Relaxed structures: CaMg3

Films of CaMg3 with (10-11) faces were cut to different thicknesses. Each has the bulk's composition, and bare surfaces. Indices refer to the conventional cell of the ordered crystal (P63/mmc). On the hexagonal axes of the simpler crystal in which Mg and Ca aren't told apart, (10-11) is of the type {10-12}. The in-plane lattice was held at the bulk's, and all atoms relaxed.

The (10-11) surface of CaMg3 (P63/mmc), 3.9 Å film, relaxed in r2SCAN:
8
Lattice="8.6539 -0.0151 0 -2.7029 6.2981 0 0 0 16.2165" pbc="T T F"
Mg 0.306 2.136 6.772
Mg -0.944 5.049 6.772
Mg 3.318 1.424 7.37
Ca 3.006 5.019 7.386
Ca 6.213 2.666 8.83
Mg 5.901 6.261 8.846
Mg 1.509 2.651 9.445
Mg 0.258 5.565 9.445

The (10-11) surface of CaMg3 (P63/mmc), 3.9 Å film, relaxed in PBEsol:
8
Lattice="8.5935 -0.0008 0 -2.6737 6.2301 0 0 0 16.2165" pbc="T T F"
Mg 0.262 2.081 6.791
Mg -0.985 4.986 6.791
Mg 3.323 1.426 7.29
Ca 3.023 4.986 7.368
Ca 6.144 2.637 8.848
Mg 5.844 6.197 8.927
Mg 1.558 2.637 9.425
Mg 0.312 5.543 9.425

The (10-11) surface of CaMg3 (P63/mmc), 7.9 Å film, relaxed in r2SCAN:
16
Lattice="8.6539 -0.0151 0 -2.7029 6.2981 0 0 0 20.1432" pbc="T T F"
Mg 0.74 2.053 6.665
Mg -0.704 5.42 6.665
Ca 2.561 4.828 7.466
Ca 6.502 2.791 8.141
Mg 3.384 1.452 8.178
Mg 5.571 6.12 8.574
Mg 1.01 2.456 9.817
Mg -0.227 5.338 9.817
Mg 5.525 0.349 10.326
Mg 4.059 3.764 10.326
Mg 6.915 2.968 11.569
Ca 0.033 0.014 12.003
Mg 3.151 1.352 11.965
Ca 1.272 4.275 12.678
Mg 5.795 0.751 13.478
Mg 4.537 3.683 13.478

The (10-11) surface of CaMg3 (P63/mmc), 7.9 Å film, relaxed in PBEsol:
16
Lattice="8.5935 -0.0008 0 -2.6737 6.2301 0 0 0 20.1432" pbc="T T F"
Mg 0.723 2.06 6.676
Mg -0.682 5.335 6.676
Ca 2.573 4.793 7.482
Mg 3.387 1.454 8.143
Ca 6.46 2.772 8.178
Mg 5.537 6.065 8.583
Mg 1.017 2.432 9.813
Mg -0.21 5.292 9.813
Mg 5.477 0.355 10.33
Mg 4.031 3.725 10.33
Mg 6.877 2.951 11.56
Ca 0.035 0.015 11.965
Mg 3.107 1.333 12
Ca 1.248 4.224 12.661
Mg 5.771 0.727 13.467
Mg 4.503 3.682 13.467

The (10-11) surface of CaMg3 (P63/mmc), 15.7 Å film, relaxed in r2SCAN:
32
Lattice="8.6539 -0.0151 0 -2.7029 6.2981 0 0 0 27.9967" pbc="T T F"
Mg 0.761 2.102 6.548
Mg -0.655 5.402 6.548
Ca 2.594 4.842 7.49
Mg 3.407 1.462 8.076
Ca 6.552 2.812 8.141
Mg 5.621 6.141 8.405
Mg 1.037 2.435 9.731
Mg -0.224 5.372 9.731
Mg 5.431 0.444 10.338
Mg 4.064 3.631 10.338
Mg 7.019 3.012 11.622
Ca 5.795 6.216 11.751
Mg 2.914 1.251 12.117
Ca 1.422 4.34 12.495
Mg 5.762 0.755 13.579
Mg 4.517 3.657 13.579
Mg -0.101 1.968 14.418
Mg -1.346 4.869 14.418
Ca 2.994 1.285 15.502
Mg 1.503 4.374 15.88
Ca 4.573 5.691 16.245
Mg 6.052 2.597 16.374
Mg 0.353 1.994 17.658
Mg -1.015 5.18 17.658
Mg 4.641 0.252 18.265
Mg 3.38 3.19 18.265
Mg 4.746 5.766 19.592
Ca 6.519 2.798 19.855
Mg 1.009 4.162 19.921
Ca 1.822 0.782 20.507
Mg 5.071 0.223 21.449
Mg 3.655 3.522 21.449

The (10-11) surface of CaMg3 (P63/mmc), 15.7 Å film, relaxed in PBEsol:
32
Lattice="8.5935 -0.0008 0 -2.6737 6.2301 0 0 0 27.9967" pbc="T T F"
Mg 0.711 2.081 6.572
Mg -0.676 5.311 6.572
Ca 2.55 4.783 7.537
Mg 3.382 1.452 8.053
Ca 6.484 2.783 8.195
Mg 5.539 6.066 8.431
Mg 1.015 2.385 9.75
Mg -0.246 5.323 9.75
Mg 5.357 0.441 10.363
Mg 4.01 3.579 10.363
Mg 6.953 2.984 11.64
Ca 5.725 6.146 11.741
Mg 2.836 1.217 12.185
Ca 1.396 4.288 12.469
Mg 5.71 0.717 13.603
Mg 4.454 3.645 13.603
Mg -0.059 1.93 14.394
Mg -1.315 4.858 14.394
Ca 2.999 1.287 15.528
Mg 1.559 4.358 15.812
Ca 4.59 5.658 16.255
Mg 6.036 2.59 16.357
Mg 0.385 1.996 17.633
Mg -0.962 5.134 17.633
Mg 4.641 0.252 18.246
Mg 3.38 3.19 18.246
Mg 4.776 5.738 19.566
Ca 6.504 2.791 19.802
Mg 1.013 4.123 19.944
Ca 1.845 0.792 20.459
Mg 5.071 0.264 21.425
Mg 3.684 3.494 21.425
